Relaxed structures: LiYHfZr

One point defect at a time was put into LiYHfZr: Li vacancy; Li-on-Zr antisite; Li interstitial. The perfect cell has 36 atoms. Its lattice was held, and the atoms relaxed.

A neutral Li vacancy in LiYHfZr (P3m1), 36-atom cell, relaxed in PBEsol (VASP):
{"group": "R3m", "cell": {"a": 9.66, "c": 31.795}, "sites": [["Hf", "9b", 0.2189, 0.1095, 0.2461], ["Hf", "9b", 0.2193, 0.4386, 0.5824], ["Hf", "9b", 0.2215, 0.1108, 0.5814], ["Li", "3a", 0, 0, 0.3277], ["Li", "3a", 0, 0, 0.663], ["Li", "18c", 0.0022, 0.3261, 0.3281], ["Y", "9b", 0.2206, 0.1103, 0.7541], ["Y", "9b", 0.2221, 0.4443, 0.0874], ["Y", "9b", 0.2222, 0.1111, 0.0809], ["Zr", "3a", 0, 0, 0.1689], ["Zr", "3a", 0, 0, 0.5055], ["Zr", "3a", 0, 0, 0.8425], ["Zr", "18c", 0.0013, 0.3343, 0.1721]]}

A neutral Li-on-Zr antisite in LiYHfZr (P3m1), 36-atom cell, relaxed in PBEsol (VASP):
{"group": "R3m", "cell": {"a": 9.66, "c": 31.795}, "sites": [["Hf", "9b", 0.2151, 0.1075, 0.2446], ["Hf", "9b", 0.2202, 0.1101, 0.9142], ["Hf", "9b", 0.2204, 0.4407, 0.2488], ["Li", "3a", 0, 0, 0.1698], ["Li", "3a", 0, 0, 0.3255], ["Li", "3a", 0, 0, 0.6621], ["Li", "3a", 0, 0, 0.9964], ["Li", "18c", 0.0012, 0.3377, 0.6615], ["Y", "9b", 0.2199, 0.1099, 0.7525], ["Y", "9b", 0.2209, 0.1105, 0.0877], ["Y", "9b", 0.2216, 0.1108, 0.4187], ["Zr", "3a", 0, 0, 0.5056], ["Zr", "3a", 0, 0, 0.8388], ["Zr", "18c", 0.0073, 0.3405, 0.1722]]}

A neutral Li interstitial in LiYHfZr (P3m1), 36-atom cell, relaxed in PBEsol (VASP) (doubtful: the cells may differ in a second way, such as a distortion that only some of them made, so their differences needn't come from the stated change):
37
Lattice="-4.8298 8.3655 0 -4.8298 -8.3655 0 0 5.577 10.5984" pbc="T T T"
Li -3.243 -1.698 0.143
Y -0.313 -0.026 0.073
Y -6.616 1.904 2.614
Y -5.032 -6.444 2.917
Y -6.609 -3.666 2.946
Y -3.354 -3.621 2.859
Y -8.237 -0.91 2.919
Y -4.951 -0.871 2.862
Y -3.342 1.859 2.93
Y -5.015 4.754 2.928
Li -1.781 -0.881 2.992
Zr -5.013 -2.744 5.544
Zr -6.6 0.048 5.522
Zr -8.216 2.852 5.521
Zr -4.991 2.843 5.566
Zr -1.777 2.864 5.64
Zr -3.37 5.621 5.638
Zr -5.011 8.414 5.647
Zr -3.384 0.045 5.704
Zr -6.611 5.635 5.703
Hf -6.609 1.912 7.902
Hf -5.035 -0.907 7.99
Hf -3.393 1.949 8.045
Hf -8.266 4.687 7.989
Hf -4.967 4.675 8.044
Hf -1.776 4.705 8.034
Hf -3.361 7.517 7.978
Hf -4.958 10.289 7.979
Hf -6.579 7.503 8.083
Li -3.506 0.17 10.579
Li -5.393 2.584 10.576
Li -6.565 5.448 10.58
Li -3.648 6.241 10.589
Li -4.924 8.475 10.574
Li -1.849 8.484 10.568
Li -6.221 10.707 10.588
Li -3.359 11.122 10.569
